Relaxed structures: BiSe

The amount of S in BiSe was varied, by putting it in place of one Se atom (site 2 of 3) in cells of 48 and 12 atoms. In each cell the atoms and the lattice relaxed.

S substituting for Se (site 2 of 3) in BiSe (P-3m1), 4.17% S, relaxed in PBE+D3(BJ) (VASP):
{"group": "P3m1", "cell": {"a": 8.434, "c": 22.575}, "sites": [["Bi", "1a", 0, 0, 0.4601], ["Bi", "1a", 0, 0, 0.714], ["Bi", "1b", "1/3", "2/3", 0.1203], ["Bi", "1b", "1/3", "2/3", 0.88], ["Bi", "1c", "2/3", "1/3", 0.2863], ["Bi", "1c", "2/3", "1/3", 0.5386], ["Bi", "3d", 0.0008, 0.5004, 0.4597], ["Bi", "3d", 0.1646, 0.3292, 0.2841], ["Bi", "3d", 0.1668, 0.3336, 0.5392], ["Bi", "3d", 0.3295, 0.1648, 0.1224], ["Bi", "3d", 0.3334, 0.1667, 0.8799], ["Bi", "3d", 0.5, 0, 0.7141], ["S", "1a", 0, 0, 0.2048], ["Se", "1a", 0, 0, 0.9471], ["Se", "1b", "1/3", "2/3", 0.3518], ["Se", "1b", "1/3", "2/3", 0.6447], ["Se", "1c", "2/3", "1/3", 0.0566], ["Se", "1c", "2/3", "1/3", 0.7956], ["Se", "3d", 0.166, 0.332, 0.0539], ["Se", "3d", 0.1668, 0.3335, 0.7956], ["Se", "3d", 0.332, 0.166, 0.3547], ["Se", "3d", 0.3333, 0.1667, 0.6447], ["Se", "3d", 0.5, 0.0001, 0.2046], ["Se", "3d", 0.5001, 0.0003, 0.9473]]}

S substituting for Se (site 2 of 3) in BiSe (P-3m1), 16.7% S, relaxed in PBE+D3(BJ) (VASP):
12
Lattice="2.098 -3.6339 0 2.098 3.6339 0 0 0 22.5973" pbc="T T T"
Se 2.098 -1.211 1.323
Bi 0 0 2.855
S 2.098 1.211 4.624
Bi 2.098 -1.211 6.332
Se 0 0 7.907
Bi 2.098 1.211 10.34
Bi 2.098 -1.211 12.143
Se 0 0 14.567
Bi 2.098 1.211 16.143
Se 2.098 -1.211 17.999
Bi 0 0 19.91
Se 2.098 1.211 21.441
